Mn2CrFe3O8 (R-3m)

The starting structure is that of Zn2CrFe3O8 (R-3m), with Zn replaced by Mn.

Method
VASP relaxed the atoms and the lattice in PBE+U, with PBE PAW potentials (O, Cr_pv, Mn_pv, Fe_pv), a 520 eV cutoff, Gaussian smearing of 0.05 eV, U = 3.7 eV on Cr d, U = 3.9 eV on Mn d, U = 5.3 eV on Fe d and 5×5×5 k-points along the computed cell's own vectors. r2SCAN was run once at that geometry, with no U, from the same starting spins. Its potential for Cr has the 3p shell in the core. The spins are collinear and spin–orbit coupling is left out, so no moment has an orbital part. An atom's moment is the part within a sphere round it, so the atoms' moments needn't add up to the cell's. In a test, such moments on V to Ni lay typically 0.2 to 0.4 μB from measured ordered moments. In a test, a search of spin orders like the one below ended with antiparallel spins for three in four known antiferromagnets, and with parallel ones for seven in eight ferromagnets.

Computing times, on virtual CPUs of a shared Intel Xeon server
Method | k-points | Work | Runs | Total CPU time
PBE+U (VASP) | 5×5×5 | 1 cell of 14 atoms, relaxed | 7 | 51 min
r2SCAN (VASP) | 5×5×5 | 1 cell of 14 atoms, fixed geometry | 1 | 16 min
A total includes any relaxation, mostly from another method's geometry, and further runs for band edges, spin states, other properties or references, whose cells and meshes can differ.

The PBE+U formation energy is against the pure elements, each relaxed by the same method but with no U on Cr, Mn or Fe. It includes the fitted corrections of Wang et al. (2021) that the Materials Project uses: −0.687 eV for each O, −1.999 eV for each Cr, −1.668 eV for each Mn and −2.256 eV for each Fe. In a test on known compounds, such values lay typically 0.05 eV per atom from measured enthalpies, and over 0.18 in one case of ten. It doesn't show whether the crystal is stable against other compounds.

Structure
The crystal is trigonal (R-3m). Its 14-atom cell in POSCAR format:
Mn2CrFe3O8
1.0
3.0428 1.7568 4.9884
-3.0428 1.7568 4.9884
0 -3.5135 4.9884
O Cr Mn Fe
8 1 2 3
Direct
0.7621 0.7621 0.7621
0.212 0.7636 0.7636
0.7636 0.212 0.7636
0.7636 0.7636 0.212
0.2379 0.2379 0.2379
0.788 0.2364 0.2364
0.2364 0.788 0.2364
0.2364 0.2364 0.788
0 0 0
0.3739 0.3739 0.3739
0.6261 0.6261 0.6261
0.5 0 0
0 0.5 0
0 0 0.5

Spin moments in μB, in the same order of atoms:
PBE+U: 0.23 0.14 0.14 0.14 0.23 0.14 0.14 0.14 2.91 −4.50 −4.50 4.28 4.28 4.28
r2SCAN: 0.27 0.17 0.17 0.17 0.27 0.17 0.17 0.17 2.83 −4.32 −4.32 4.09 4.09 4.09

Results
Property | Method and value
Net spin moment of the 14-atom cell | PBE+U gives 8.00 μB, r2SCAN gives 8.00 μB
Formation energy | PBE+U gives −1.963 eV/atom
Volume | PBE+U gives 11.43 Å³ per atom

In PBE+U the state given has antiparallel spins that don't cancel, and a gap at the computed k-points. Its spins started with sizes of 4 μB on Cr, 5 μB on Mn and 5 μB on Fe. The crystal was first relaxed from a start with parallel spins, and two other patterns of signs were then tried at that geometry. The lower lay 98 meV per atom of Cr, Fe or Mn below the first state, so it was relaxed in its turn and is the one given. The first had parallel spins, with a net moment of 28.00 μB for this cell. An order that wasn't tried may lie lower. The relaxation kept the symmetry of the atoms and their starting spins. Any distortions of under 0.02 Å were then averaged out.